Relaxed structures: ScN

A uniaxial stress strained ScN along [110]. Positive strain is tensile. The atoms and the rest of the lattice relaxed, so that the only stress is the imposed one.

ScN (Fm-3m), -0.8% uniaxial strain along [110], relaxed in PBEsol (GPAW):
{"group": "Immm", "cell": {"a": 3.132, "b": 3.161, "c": 4.472}, "sites": [["N", "2c", 0, 0, 0.5], ["Sc", "2a", 0, 0, 0]]}

ScN (Fm-3m), -1.6% uniaxial strain along [110], relaxed in PBEsol (GPAW):
{"group": "Immm", "cell": {"a": 3.106, "b": 3.166, "c": 4.478}, "sites": [["N", "2c", 0, 0, 0.5], ["Sc", "2a", 0, 0, 0]]}

ScN (Fm-3m), -2.4% uniaxial strain along [110], other dimensions held, relaxed in PBEsol (GPAW):
{"group": "Immm", "cell": {"a": 3.081, "b": 3.157, "c": 4.464}, "sites": [["N", "2c", 0, 0, 0.5], ["Sc", "2a", 0, 0, 0]]}
